Relaxed structures from a DFT study of B on O's site in HfZrO4 (Cmmm)

They can include metastable forms and reference structures, such as a clean host or a free molecule. Learned potentials proposed many of the starting structures, and made any amorphous part.

A periodic cell (BHf24O95Zr24, charge +2, atomic moments summing to 0.6 μB), relaxed in r2SCAN:
144
Lattice="-13.71 0 0 -6.855 -6.8707 9.7154 -6.855 6.8707 9.7154" pbc="T T T"
O -8.958 0.008 0.016
Hf -6.836 -0.002 0.004
O -4.772 0.004 0.012
Zr -3.414 0.017 1.637
Zr -10.157 -0.107 1.698
O -15.761 -0.003 3.244
O -11.601 -0.011 3.237
Hf -6.801 0.007 3.25
O -4.752 0.018 3.245
O -8.917 0.061 3.25
Hf -13.675 -0.059 3.311
O -3.417 -2.092 4.842
O -10.264 -2.108 4.85
O -13.695 -1.328 4.874
O -6.845 -1.331 4.853
Zr -17.109 0.027 4.87
Zr -10.297 0.009 4.904
O -13.696 1.307 4.881
O -6.853 1.309 4.88
O -17.143 2.138 4.886
O -10.291 2.117 4.858
Zr -13.736 3.424 4.879
Zr -6.902 3.417 4.859
Hf -17.12 -3.425 6.426
O -5.492 -3.462 6.468
O -15.031 -3.414 6.476
O -12.343 -3.439 6.461
Hf -10.27 -3.419 6.486
O -8.183 -3.443 6.472
O -15.783 0.009 6.491
Hf -13.71 0.002 6.512
O -11.62 -0.003 6.494
O -8.926 -0.015 6.488
Hf -6.843 -0.028 6.487
O -4.764 0.003 6.473
O -12.37 3.432 6.491
Hf -10.298 3.432 6.499
O -8.214 3.444 6.492
O -5.531 3.441 6.464
Hf -17.16 3.495 6.474
O -15.078 3.459 6.506
O -13.707 -5.551 8.096
O -6.913 -5.573 8.051
O -10.278 -4.756 8.087
O -17.023 -4.71 8.073
Zr -6.877 -3.473 8.052
Zr -13.648 -3.444 8.076
O -17.153 -2.073 8.064
O -10.251 -2.116 8.108
O -6.809 -1.372 8.126
O -13.696 -1.334 8.111
Zr -10.266 0.001 8.12
Zr -17.144 0.064 8.093
O -13.712 1.324 8.109
O -6.849 1.298 8.1
O -17.149 2.149 8.086
O -10.273 2.115 8.1
Zr -13.712 3.443 8.105
Zr -6.85 3.377 8.094
O -17.195 4.822 8.142
O -10.293 4.767 8.097
O -6.786 5.542 8.11
O -13.711 5.557 8.099
Hf -16.988 -3.292 9.626
Hf -6.95 6.815 9.641
O -8.947 -6.838 9.708
O -19.082 -3.82 9.669
O -15.01 -3.458 9.726
O -12.332 -3.45 9.713
O -8.159 -3.534 9.718
Hf -10.257 -3.44 9.724
Hf -20.556 -0.039 9.745
O -18.474 0.006 9.714
O -15.793 -0.021 9.71
Hf -13.702 -0.002 9.723
O -11.622 0.002 9.719
O -8.925 -0.005 9.719
O -19.219 3.428 9.719
Hf -17.139 3.425 9.702
O -15.067 3.45 9.719
O -12.364 3.444 9.721
Hf -10.283 3.444 9.717
O -8.193 3.47 9.716
O -18.559 -6.382 9.785
B -18.842 -5.076 10.493
O -17.521 -4.799 11.218
O -13.697 -5.552 11.337
O -17.135 -2.135 11.32
O -10.271 -2.115 11.333
O -20.537 -1.36 11.321
O -13.703 -1.334 11.334
Zr -17.136 0.015 11.332
Zr -10.269 0.001 11.331
O -20.56 1.319 11.343
O -13.717 1.322 11.333
O -17.133 2.115 11.334
O -10.267 2.122 11.331
Zr -20.557 3.418 11.328
Zr -13.711 3.434 11.328
O -17.172 4.761 11.325
O -10.275 4.777 11.324
O -20.516 5.635 11.31
O -13.734 5.554 11.347
O -10.279 -4.751 11.352
Zr -20.608 -3.586 11.387
Zr -13.648 -3.442 11.351
O -15.096 -3.505 12.904
Hf -20.559 -0.058 12.94
O -15.792 -0.005 12.948
Hf -13.71 -0.006 12.939
O -11.626 0.009 12.947
O -12.355 3.439 12.942
O -21.898 3.474 12.94
O -19.214 3.454 12.947
Hf -10.272 3.459 12.929
O -21.94 -3.44 13.008
O -19.24 -3.437 12.986
Hf -17.181 -3.398 12.994
O -12.374 -3.439 12.981
Hf -10.285 -3.422 12.969
O -22.645 -0.005 12.956
O -18.475 -0.015 12.955
Hf -17.136 3.403 12.979
O -15.057 3.439 12.951
Zr -10.293 0.018 14.548
O -17.147 -2.121 14.556
O -10.298 -2.082 14.579
O -20.571 -1.331 14.587
O -13.723 -1.339 14.552
Zr -17.121 0.008 14.568
O -20.563 1.311 14.559
O -13.709 1.313 14.565
O -23.968 2.13 14.552
O -17.13 2.113 14.579
Zr -20.569 3.395 14.563
Zr -13.686 3.431 14.552
O -22.649 0.021 16.198
Hf -20.553 -0.003 16.184
O -18.485 0.004 16.178
O -15.795 -0.035 16.195
Hf -13.709 -0.011 16.158
O -11.62 0.041 16.202
Zr -17.177 0.008 17.796
Zr -23.938 0.076 17.759

A periodic cell (BHf24O95Zr24, charge +5), relaxed in r2SCAN:
144
Lattice="-13.71 0 0 -6.855 -6.8707 9.7154 -6.855 6.8707 9.7154" pbc="T T T"
O -8.937 0 0.003
Hf -6.868 -0.01 0.013
O -4.719 0 0.018
Zr -10.268 0.01 1.634
Zr -3.585 -0.16 1.736
O -15.796 0.04 3.221
O -11.71 0.047 3.209
Hf -6.921 0.003 3.245
O -8.974 0.011 3.255
O -4.8 0.034 3.278
Hf -13.746 -0.217 3.44
O -3.436 -2.102 4.847
O -6.877 -1.348 4.841
O -17.124 2.125 4.846
O -10.302 -2.1 4.863
Zr -17.123 0.021 4.921
Zr -10.333 0.027 4.873
O -13.736 1.265 4.859
O -6.857 1.288 4.881
O -10.303 2.138 4.875
Zr -13.729 3.385 4.892
Zr -6.808 3.397 4.86
O -13.723 -1.38 4.973
Hf -10.277 -3.441 6.436
O -8.191 3.422 6.445
O -15.076 -3.454 6.452
O -12.368 -3.46 6.513
O -8.193 -3.491 6.498
O -5.526 -3.461 6.481
Hf -17.134 -3.405 6.484
Hf -6.875 -0.081 6.456
O -15.799 0.018 6.506
O -11.648 0.029 6.495
O -8.953 0.013 6.457
O -4.79 -0.026 6.487
Hf -17.136 3.427 6.509
O -15.051 3.41 6.481
O -12.367 3.442 6.467
O -5.499 3.425 6.475
Hf -10.271 3.497 6.455
Hf -13.714 0.031 6.583
Zr -6.79 -3.515 8.028
O -10.239 -2.047 8.024
O -6.914 5.478 7.983
O -13.706 -5.575 8.091
O -6.822 -5.625 8.092
O -17.161 -4.754 8.089
Zr -13.809 -3.466 8.062
O -17.179 -2.117 8.113
O -13.742 -1.343 8.109
Zr -17.158 0.002 8.118
Zr -10.275 0.091 8.079
O -13.698 1.322 8.15
O -6.864 1.29 8.057
O -17.163 2.121 8.108
O -10.282 2.164 8.08
Zr -6.871 3.346 8.066
Zr -13.705 3.431 8.115
O -17.132 4.77 8.086
O -10.231 4.842 8.125
O -13.694 5.538 8.108
O -10.287 -4.694 8.186
O -6.913 -1.395 8.165
Hf -6.713 6.624 9.51
Hf -10.532 -3.154 9.617
O -18.491 -6.837 9.718
O -15.099 -3.463 9.721
Hf -17.156 -3.443 9.724
O -12.442 -3.4 9.713
O -11.62 -0.091 9.707
O -18.516 0.008 9.716
O -15.809 -0.012 9.725
Hf -13.723 -0.038 9.74
O -8.943 0.03 9.708
Hf -6.874 0.072 9.679
O -15.056 3.45 9.716
Hf -10.285 3.44 9.691
O -19.243 3.537 9.699
Hf -17.14 3.459 9.718
O -12.352 3.457 9.713
O -8.197 3.464 9.7
O -19.285 -3.528 9.768
O -8.226 -3.928 9.919
O -8.694 -6.36 9.999
B -8.94 -5.045 10.316
O -10.069 -4.802 11.104
O -13.714 -5.561 11.333
O -17.136 -4.758 11.344
O -17.212 -2.115 11.338
O -10.228 -2.118 11.335
O -13.732 -1.353 11.341
O -20.603 -1.236 11.336
Zr -17.163 0.021 11.322
Zr -10.278 0.049 11.331
O -13.692 1.308 11.322
O -20.572 1.374 11.327
O -17.175 2.133 11.325
O -10.281 2.126 11.321
Zr -13.705 3.423 11.322
Zr -20.585 3.455 11.328
O -10.238 4.747 11.336
O -17.145 4.78 11.335
O -13.678 5.55 11.347
O -20.609 5.682 11.316
Zr -13.787 -3.462 11.357
Zr -20.441 -3.147 11.418
O -21.874 -3.561 12.863
O -19.222 -3.497 12.946
O -12.319 -3.502 12.895
O -15.797 0.006 12.927
Hf -13.709 -0.021 12.92
O -11.63 -0.015 12.938
O -15.065 3.433 12.937
O -19.238 3.499 12.948
Hf -17.146 3.457 12.935
O -15.056 -3.454 12.977
Hf -17.111 -3.442 12.96
Hf -10.259 -3.386 13.004
O -22.652 0.031 12.956
O -18.505 0.022 12.952
Hf -20.58 0.088 12.997
O -12.36 3.434 12.953
Hf -10.278 3.392 12.99
O -21.9 3.476 12.97
O -23.953 -2.123 14.54
O -20.588 -1.347 14.53
O -13.711 -1.347 14.542
Zr -17.113 0.015 14.51
O -13.72 1.316 14.532
Zr -13.736 3.426 14.527
O -17.147 -2.087 14.554
Zr -10.32 0.018 14.561
O -20.568 1.308 14.615
O -17.159 2.126 14.558
O -10.295 2.113 14.588
Zr -20.525 3.364 14.586
Hf -13.729 0.011 16.092
Hf -20.615 -0.072 16.205
O -22.658 -0.007 16.176
O -18.505 0.021 16.172
O -11.642 -0.019 16.189
O -15.822 0.056 16.203
Zr -17.27 0.068 17.705
Zr -23.957 0.016 17.783

A periodic cell (BHf24O95Zr24, charge +4, atomic moments summing to 0.4 μB), relaxed in r2SCAN:
144
Lattice="-13.71 0 0 -6.855 -6.8707 9.7154 -6.855 6.8707 9.7154" pbc="T T T"
O -8.98 0.006 0.017
O -4.785 0 0.005
Zr -3.448 0.009 1.634
Zr -10.12 -0.166 1.728
O -15.742 0.033 3.215
O -11.606 0.01 3.217
O -8.913 0.034 3.279
Hf -6.801 -0.001 3.252
O -4.751 0.009 3.252
Hf -13.681 -0.123 3.36
O -17.128 -2.102 4.849
O -10.281 -2.113 4.846
O -6.84 -1.349 4.849
O -13.693 -1.346 4.9
Zr -17.1 0.019 4.87
Zr -10.311 0.009 4.915
O -13.686 1.292 4.869
O -6.858 1.296 4.883
O -17.137 2.133 4.882
O -10.308 2.118 4.854
Zr -13.698 3.403 4.905
Zr -6.91 3.405 4.863
Hf -17.137 -3.443 6.426
O -8.192 -3.455 6.47
O -5.513 -3.483 6.489
O -15.05 -3.438 6.491
O -12.351 -3.449 6.455
Hf -10.287 -3.418 6.482
Hf -6.845 -0.062 6.467
O -15.781 0.014 6.488
Hf -13.712 0.01 6.542
O -11.626 0 6.504
O -8.93 -0.028 6.487
O -4.764 0.007 6.461
O -15.068 3.45 6.484
O -12.374 3.422 6.494
Hf -10.292 3.42 6.512
O -8.219 3.429 6.485
O -5.531 3.434 6.456
Hf -17.159 3.493 6.463
Zr -6.921 -3.502 8.024
O -17.181 -2.059 8.034
O -13.72 -5.564 8.092
O -6.909 -5.6 8.076
O -10.274 -4.759 8.088
O -17.094 -4.695 8.139
Zr -13.636 -3.461 8.064
O -10.258 -2.124 8.106
O -6.804 -1.39 8.146
O -13.694 -1.344 8.105
Zr -10.269 -0.005 8.122
Zr -17.152 0.082 8.081
O -13.725 1.317 8.124
O -6.851 1.289 8.079
O -10.273 2.11 8.106
O -17.146 2.154 8.08
Zr -13.725 3.431 8.119
Zr -6.852 3.364 8.083
O -17.197 4.827 8.137
O -10.295 4.764 8.094
O -13.729 5.545 8.101
O -6.806 5.513 8.063
Hf -16.935 -3.195 9.613
Hf -6.996 6.719 9.588
O -8.958 -6.845 9.714
O -12.339 -3.459 9.719
O -8.158 -3.501 9.737
O -15.007 -3.426 9.718
Hf -10.28 -3.445 9.72
O -15.804 -0.068 9.705
O -18.481 0.01 9.711
Hf -13.708 -0.026 9.73
O -11.624 -0.015 9.721
O -8.917 -0.011 9.721
Hf -6.848 0.027 9.697
O -19.225 3.434 9.709
Hf -17.145 3.423 9.695
O -15.075 3.447 9.719
O -12.372 3.444 9.72
Hf -10.29 3.443 9.719
O -8.193 3.483 9.707
Hf -13.703 6.861 9.723
O -19.147 -3.904 9.839
O -18.628 -6.386 9.873
B -18.569 -5.073 10.365
O -17.436 -4.821 11.169
O -13.712 -5.559 11.338
O -10.288 -4.758 11.345
O -17.172 -2.133 11.329
O -10.243 -2.124 11.341
O -20.529 -1.315 11.326
O -13.704 -1.349 11.338
Zr -17.141 0.029 11.333
Zr -10.276 0.006 11.325
O -20.564 1.336 11.334
O -13.732 1.311 11.327
O -17.14 2.111 11.326
O -10.264 2.118 11.329
Zr -20.561 3.433 11.324
Zr -13.719 3.422 11.326
O -17.178 4.733 11.333
O -10.28 4.774 11.329
O -13.752 5.55 11.347
O -20.518 5.637 11.312
Zr -13.654 -3.454 11.355
Zr -20.706 -3.29 11.423
O -19.259 -3.481 12.919
O -15.108 -3.506 12.902
O -15.798 -0.017 12.946
Hf -13.717 -0.019 12.927
O -11.631 -0.001 12.938
O -12.361 3.433 12.938
O -21.902 3.473 12.942
Hf -10.28 3.452 12.929
O -21.931 -3.489 12.976
O -12.381 -3.454 12.979
Hf -17.178 -3.385 13.011
Hf -10.326 -3.441 12.966
O -22.639 0 12.953
Hf -20.56 0.036 12.981
O -18.483 0.002 12.956
O -19.227 3.445 12.956
Hf -17.144 3.384 12.987
O -15.064 3.428 12.955
Zr -10.311 0.011 14.529
Zr -13.684 3.422 14.533
O -17.169 -2.126 14.559
O -10.289 -2.091 14.562
O -20.565 -1.341 14.558
O -13.724 -1.347 14.55
Zr -17.118 0.007 14.565
O -20.569 1.311 14.584
O -13.71 1.308 14.552
O -17.135 2.104 14.586
O -10.271 2.121 14.552
Zr -20.591 3.389 14.569
Hf -13.709 -0.005 16.125
O -22.647 0.021 16.184
Hf -20.543 -0.04 16.196
O -18.489 -0.006 16.177
O -15.795 -0.031 16.195
O -11.617 0.041 16.206
Zr -23.9 0.065 17.731
Zr -17.185 0.003 17.788

A periodic cell (BHf12O47Zr12, charge +3), relaxed in r2SCAN:
72
Lattice="6.855 -6.8707 0 -6.855 -6.8707 0 0 0 -9.7154" pbc="T T T"
O 1.343 -10.301 -9.69
O -4.684 -6.894 -9.696
O 2.124 -6.9 -9.7
O -2.026 -6.815 -9.698
Hf -3.403 -3.414 -9.702
O -1.34 -3.449 -9.699
Hf 3.283 -3.391 -9.704
O 1.291 -3.332 -9.71
O -1.412 -10.796 -9.618
O 4.914 -6.378 -9.625
B -1.19 -12.13 -9.224
O -3.342 -8.967 -8.106
O 3.459 -8.944 -8.089
O -0.022 -8.195 -8.09
Zr -3.339 -6.836 -8.064
O 0.047 -5.554 -8.078
O -3.401 -4.734 -8.081
O 3.336 -4.74 -8.076
Zr -0.031 -3.472 -8.062
O -0.029 -1.275 -8.074
Zr 0.138 -10.188 -8.023
Zr 3.325 -6.848 -7.999
O -1.307 -10.374 -6.519
O 1.367 -10.376 -6.467
Hf -3.412 -10.282 -6.471
O -4.8 -6.833 -6.515
O 4.79 -6.817 -6.482
O 1.357 -3.393 -6.482
Hf -0.019 -6.853 -6.431
O 2.078 -6.868 -6.426
O -2.071 -6.844 -6.43
Hf -3.372 -3.426 -6.448
O -1.316 -3.441 -6.438
Hf -0.005 -0.133 -6.354
O 0.018 -12.454 -4.858
Zr -0.054 -10.348 -4.856
O -3.401 -8.961 -4.854
O 3.449 -8.951 -4.854
O 0.009 -8.237 -4.871
Zr -3.483 -6.841 -4.845
Zr 3.484 -6.834 -4.827
O 0.039 -5.588 -4.814
O -3.418 -4.732 -4.833
O 3.433 -4.728 -4.839
Zr 0.079 -3.507 -4.835
O 0.002 -1.349 -4.824
O -2.059 -6.87 -3.266
O -1.326 -3.463 -3.26
Hf 0.017 -13.714 -3.205
O -1.313 -10.363 -3.2
Hf -3.414 -10.266 -3.218
O 1.361 -10.313 -3.245
Hf 0 -6.967 -3.229
O -4.755 -6.889 -3.192
O 2.095 -6.887 -3.219
O 4.787 -6.81 -3.2
Hf -3.381 -3.389 -3.233
O 1.36 -3.412 -3.203
Zr 0.122 -10.364 -1.677
Zr 3.374 -6.81 -1.655
O -0.067 -1.375 -1.669
O 0.105 -12.472 -1.571
O -3.332 -8.964 -1.569
O 3.493 -8.931 -1.58
O -0.029 -8.26 -1.562
Zr -3.318 -6.83 -1.633
O 0.037 -5.595 -1.63
O -3.416 -4.727 -1.614
O 3.339 -4.724 -1.607
Zr -0.05 -3.519 -1.639
Hf 0.241 -0.252 -0.067
Hf 0.03 -6.861 -0.005

A periodic cell (BHf12O47Zr12, charge +3), relaxed in r2SCAN:
72
Lattice="6.855 -6.8707 0 -6.855 -6.8707 0 0 0 -9.7154" pbc="T T T"
O -1.366 -10.423 -9.654
O -4.729 -6.93 -9.681
O 4.833 -6.815 -9.674
O -1.404 -3.487 -9.671
Zr -3.209 -7.057 -8.18
Zr -0.027 -10.192 -8.092
O -3.43 -9.025 -8.084
O 3.438 -9.013 -8.083
O -0.032 -8.166 -8.089
Zr 3.426 -6.874 -8.104
O 0.006 -5.539 -8.097
O 3.365 -4.783 -8.091
Zr -0.009 -3.442 -8.09
O -0.01 -1.251 -8.071
O -3.916 -4.855 -8.03
B -5.172 -5.378 -7.533
O -4.879 -6.491 -6.676
O -1.359 -10.389 -6.504
O 1.346 -10.354 -6.456
O 2.085 -6.886 -6.472
O -2.088 -6.841 -6.482
Hf 0.031 -6.835 -6.458
O 4.753 -6.821 -6.47
Hf 3.398 -3.495 -6.456
O -1.374 -3.45 -6.476
O 1.322 -3.444 -6.469
Hf 3.437 -10.186 -6.384
Hf 6.733 -6.982 -6.377
O -0.014 -12.442 -4.854
O -3.479 -8.937 -4.916
O -0.009 -8.21 -4.885
O -3.443 -4.737 -4.855
O 0.046 -1.337 -4.852
Zr -0.044 -10.325 -4.834
O 3.408 -8.954 -4.819
Zr -3.352 -6.825 -4.812
Zr 3.378 -6.82 -4.819
O 0.012 -5.571 -4.828
O 3.394 -4.738 -4.818
Zr -0.004 -3.495 -4.831
O -4.76 -6.87 -3.261
O -2.084 -6.862 -3.255
Hf 0.008 -13.703 -3.234
O -1.383 -10.296 -3.238
O 1.308 -10.318 -3.222
Hf 3.387 -10.319 -3.211
Hf -3.47 -10.228 -3.235
Hf 0.028 -6.942 -3.228
O 2.094 -6.891 -3.198
O 4.79 -6.875 -3.249
O -1.377 -3.442 -3.237
O 1.31 -3.419 -3.213
O 3.405 -4.75 -1.652
O 0.043 -12.448 -1.595
Zr -0.048 -10.319 -1.607
O -3.409 -8.975 -1.579
O 3.423 -8.978 -1.594
O -0.035 -8.206 -1.592
Zr -3.468 -6.862 -1.632
Zr 3.502 -6.845 -1.613
O 0.017 -5.57 -1.64
O -3.466 -4.755 -1.594
Zr -0.064 -3.498 -1.612
O -0.001 -1.343 -1.621
Hf 0.058 -0.118 -0.082
O 1.302 -10.237 -0.005
Hf 3.364 -10.249 -0.034
O 2.119 -6.883 -0.013
O -2.039 -6.817 -0.046
Hf 0.076 -6.839 -0.021
Hf 3.383 -3.51 -0.021
O 1.31 -3.421 -0.001

A periodic cell (BHf12O47Zr12, charge +5), relaxed in r2SCAN:
72
Lattice="6.855 -6.8707 0 -6.855 -6.8707 0 0 0 -9.7154" pbc="T T T"
O -4.796 -7.093 -9.668
O 4.876 -6.906 -9.658
O -2.073 -6.828 -9.7
O -1.408 -3.508 -9.664
O 1.266 -3.347 -9.653
O 1.221 -10.557 -9.336
O 0.365 -12.427 -8.094
B 1.487 -11.402 -8.095
Zr -0.652 -10.048 -8.097
O -3.011 -9.15 -8.097
O 3.438 -9.068 -8.095
O -0.101 -8.182 -8.096
Zr -3.378 -7.091 -8.097
Zr 3.435 -6.937 -8.096
O 0.074 -5.629 -8.097
O -3.94 -4.875 -8.092
O 3.359 -4.822 -8.096
Zr -0.043 -3.715 -8.097
O 1.22 -10.557 -6.846
O -4.795 -7.097 -6.526
O 2.101 -6.934 -6.478
O 4.875 -6.908 -6.532
O -2.074 -6.828 -6.493
O -1.404 -3.508 -6.525
O 1.267 -3.346 -6.542
Hf 3.432 -10.293 -6.428
Hf 0.031 -6.889 -6.42
Hf 3.312 -3.56 -6.423
Hf 0.042 -13.575 -6.293
O -1.439 -10.52 -6.32
O -3.423 -9.053 -4.877
O 3.32 -9.05 -4.883
O 0.023 -8.242 -4.887
Zr -3.418 -6.944 -4.858
O 0.024 -5.559 -4.852
O -3.524 -4.808 -4.883
O -0.025 -1.328 -4.924
O 0.095 -12.433 -4.757
Zr 0.005 -10.306 -4.832
Zr 3.442 -6.917 -4.843
O 3.326 -4.825 -4.83
Zr -0.031 -3.449 -4.846
O -1.32 -10.342 -3.245
O 1.318 -10.317 -3.237
O -4.759 -6.988 -3.237
O -2.065 -6.916 -3.239
Hf 0.02 -6.878 -3.241
O 2.102 -6.945 -3.237
O 4.798 -6.947 -3.24
Hf -3.473 -3.54 -3.239
O -1.384 -3.421 -3.24
O 1.292 -3.386 -3.235
Hf 3.395 -3.445 -3.241
Hf 0.032 -0.17 -3.237
O 0.092 -12.432 -1.721
Zr -0.014 -10.306 -1.66
O -3.418 -9.054 -1.602
O 3.325 -9.051 -1.593
O 0.019 -8.241 -1.592
Zr -3.416 -6.944 -1.618
Zr 3.444 -6.918 -1.636
O 0.021 -5.56 -1.627
O -3.522 -4.806 -1.594
O 3.331 -4.824 -1.648
Zr -0.039 -3.448 -1.629
O -0.029 -1.327 -1.55
Hf 0.042 -13.572 -0.183
O -1.441 -10.524 -0.155
Hf 0.032 -6.89 -0.057
Hf 3.309 -3.56 -0.053
Hf 3.426 -10.292 -0.046
O 2.103 -6.936 -0.001

A periodic cell (BHf12O47Zr12, charge +4, atomic moments summing to 0.5 μB), relaxed in r2SCAN:
72
Lattice="6.855 -6.8707 0 -6.855 -6.8707 0 0 0 -9.7154" pbc="T T T"
O -1.269 -10.3 -9.671
O 1.434 -10.243 -9.682
O -4.806 -6.87 -9.69
O -2.093 -6.774 -9.693
O -1.251 -3.538 -9.684
O 1.406 -3.268 -9.705
O 4.763 -6.954 -9.333
Zr 0.08 -10.147 -8.086
O -3.325 -8.877 -8.086
O 3.877 -8.813 -8.085
O 0.03 -8.134 -8.084
B 4.977 -7.844 -8.084
Zr -3.438 -6.784 -8.084
Zr 2.883 -6.498 -8.084
O 0.372 -5.592 -8.087
O -3.423 -4.672 -8.087
O 3.349 -4.613 -8.086
Zr 0.121 -3.539 -8.086
O -0.429 -1.304 -8.087
O 4.766 -6.951 -6.851
O -1.269 -10.301 -6.502
O 1.435 -10.248 -6.492
O -4.811 -6.867 -6.484
O -2.092 -6.774 -6.477
O -1.249 -3.541 -6.489
O 1.407 -3.273 -6.469
Hf -3.345 -10.157 -6.439
Hf -6.797 -6.865 -6.356
Hf -0.065 -6.856 -6.4
Hf -3.325 -3.442 -6.422
O 2.034 -6.918 -6.335
O -0.05 -12.412 -4.883
O 3.555 -8.94 -4.866
O 3.508 -4.742 -4.915
O -0.045 -1.28 -4.853
Zr 0.066 -10.267 -4.848
O -3.349 -8.933 -4.804
O -0.025 -8.176 -4.841
Zr 3.464 -6.851 -4.825
Zr -3.404 -6.833 -4.82
O 0.05 -5.533 -4.833
O -3.383 -4.718 -4.848
Zr 0.068 -3.442 -4.838
Hf 0.007 -13.7 -3.229
Hf -3.348 -10.337 -3.228
O -1.268 -10.321 -3.228
O 1.408 -10.28 -3.227
Hf 0.03 -6.854 -3.23
O 2.16 -6.872 -3.223
O -4.777 -6.807 -3.228
O -2.061 -6.804 -3.231
O 4.798 -6.816 -3.227
Hf -3.35 -3.381 -3.229
O -1.275 -3.408 -3.228
O 1.42 -3.428 -3.228
O -3.348 -8.933 -1.653
O -0.051 -12.416 -1.571
Zr 0.065 -10.269 -1.607
O 3.556 -8.941 -1.592
O -0.028 -8.177 -1.617
Zr 3.482 -6.853 -1.616
Zr -3.399 -6.832 -1.641
O 0.044 -5.536 -1.621
O -3.383 -4.717 -1.608
Zr 0.068 -3.448 -1.619
O -0.047 -1.281 -1.608
O 3.508 -4.74 -1.541
Hf -6.792 -6.872 -0.098
Hf -0.065 -6.862 -0.055
O 2.035 -6.917 -0.122
Hf -3.345 -10.156 -0.016
Hf -3.326 -3.441 -0.031

A periodic cell (BHf12O47Zr12, charge +5), relaxed in HSE06:
72
Lattice="6.855 -6.8707 0 -6.855 -6.8707 0 0 0 -9.7154" pbc="T T T"
O -4.716 -6.926 -9.703
O 2.158 -6.87 -9.678
O -2.056 -6.841 -9.712
O 1.324 -10.366 -9.646
O -1.323 -10.806 -9.489
O 5.051 -6.369 -9.401
B 4.81 -5.048 -9.098
O 3.68 -4.797 -8.319
O -3.344 -8.963 -8.087
O 3.457 -8.995 -8.08
O 0.04 -8.114 -8.07
Zr -3.358 -6.822 -8.07
O 0.03 -5.511 -8.088
O -3.385 -4.759 -8.085
Zr -0.059 -3.454 -8.065
O -0.029 -1.26 -8.095
Zr 0.154 -10.02 -8.007
Zr 3.314 -7.024 -7.984
O -1.265 -10.411 -6.548
O 1.373 -10.363 -6.484
O -4.8 -6.843 -6.513
O 4.797 -6.845 -6.487
O 1.397 -3.451 -6.523
Hf -3.368 -10.229 -6.428
O -2.089 -6.834 -6.444
Hf -0.03 -6.784 -6.409
O 2.103 -6.819 -6.446
Hf -3.355 -3.486 -6.422
O -1.277 -3.423 -6.423
Hf 0.01 -0.255 -6.306
O 0.009 -12.48 -4.898
Zr -0.004 -10.369 -4.857
O -3.366 -8.98 -4.867
O 3.448 -8.946 -4.873
O 0.001 -8.256 -4.902
O 3.46 -4.743 -4.873
Zr -3.47 -6.832 -4.843
Zr 3.508 -6.841 -4.846
O 0.04 -5.591 -4.776
O -3.419 -4.746 -4.813
Zr 0.127 -3.542 -4.828
O 0.033 -1.402 -4.762
O -2.079 -6.87 -3.261
O -1.305 -3.47 -3.277
Hf 0.014 -13.678 -3.222
O -1.272 -10.394 -3.203
Hf -3.377 -10.336 -3.231
O 1.352 -10.326 -3.222
Hf 3.483 -10.22 -3.238
Hf -0.028 -7.033 -3.23
O -4.751 -6.861 -3.216
O 2.101 -6.886 -3.229
O 4.758 -6.797 -3.189
O 1.383 -3.474 -3.191
Zr 0.121 -10.391 -1.651
O -3.344 -8.913 -1.675
Zr -3.35 -6.775 -1.653
Zr 3.309 -6.813 -1.689
O 0.048 -5.603 -1.652
Zr -0.068 -3.55 -1.672
O -0.051 -1.405 -1.7
O 3.493 -8.905 -1.56
O -3.415 -4.716 -1.629
O 0.096 -12.494 -1.546
O -0.016 -8.287 -1.527
O 3.443 -4.7 -1.506
Hf 0.181 -0.289 -0.155
Hf -3.649 -10.022 -0.077
Hf 0.014 -6.805 -0.015
Hf -3.403 -3.451 -0.002
O -1.329 -3.455 0
O 1.268 -3.286 -0.004

A periodic cell (BHf12O47Zr12, charge +4, net moment 1 μB), relaxed in HSE06:
72
Lattice="6.855 -6.8707 0 -6.855 -6.8707 0 0 0 -9.7154" pbc="T T T"
O -1.329 -10.354 -9.678
O -2.141 -6.877 -9.682
O 2.063 -6.858 -9.709
O 4.707 -6.912 -9.712
O 1.33 -3.469 -9.71
O -1.294 -3.373 -9.709
O 1.386 -10.791 -9.565
O -4.931 -6.398 -9.54
B -4.871 -5.082 -9.058
O -3.745 -4.823 -8.259
O -3.456 -9.007 -8.085
O 3.377 -8.978 -8.098
O -0.029 -8.194 -8.084
Zr 3.375 -6.834 -8.073
O -0.02 -5.542 -8.085
O 3.399 -4.766 -8.084
Zr 0.042 -3.465 -8.071
O 0.03 -1.284 -8.106
Zr -0.16 -10.161 -8.007
Zr -3.297 -7.037 -7.99
O -1.377 -10.36 -6.459
O 1.276 -10.349 -6.51
O -4.766 -6.867 -6.494
O 2.092 -6.856 -6.451
O 4.779 -6.852 -6.5
O -1.398 -3.475 -6.527
Hf 3.368 -10.236 -6.436
O -2.093 -6.838 -6.447
Hf 0.034 -6.835 -6.428
Hf 3.355 -3.493 -6.424
O 1.289 -3.445 -6.44
Hf -0.001 -0.133 -6.385
O -0.001 -12.454 -4.86
O -3.447 -8.956 -4.871
O 3.384 -8.981 -4.873
O -0.011 -8.241 -4.873
O -3.459 -4.749 -4.873
Zr 0.01 -10.353 -4.841
Zr -3.501 -6.849 -4.839
Zr 3.465 -6.843 -4.845
O -0.03 -5.578 -4.81
O 3.411 -4.751 -4.81
Zr -0.105 -3.506 -4.847
O -0.023 -1.366 -4.84
O 2.076 -6.872 -3.259
O 1.303 -3.446 -3.269
O 1.294 -10.364 -3.204
O -1.358 -10.308 -3.218
Hf 3.393 -10.331 -3.244
Hf -3.478 -10.223 -3.233
Hf 0.014 -6.979 -3.228
O -2.111 -6.879 -3.218
O 4.747 -6.885 -3.218
Hf 6.837 -6.863 -3.231
O -4.763 -6.828 -3.195
O -1.365 -3.442 -3.207
Zr -0.105 -10.38 -1.659
O 3.356 -8.926 -1.661
Zr -3.342 -6.811 -1.666
Zr 0.055 -3.52 -1.655
O -0.093 -12.465 -1.598
O -3.493 -8.916 -1.557
O 0.022 -8.273 -1.552
Zr 3.351 -6.788 -1.649
O -0.031 -5.586 -1.63
O -3.395 -4.707 -1.558
O 3.408 -4.727 -1.634
O 0.041 -1.372 -1.621
Hf 3.618 -10.068 -0.085
Hf 6.685 -7.036 -0.091
Hf -0.006 -6.849 -0.005
Hf 3.401 -3.46 -0.006
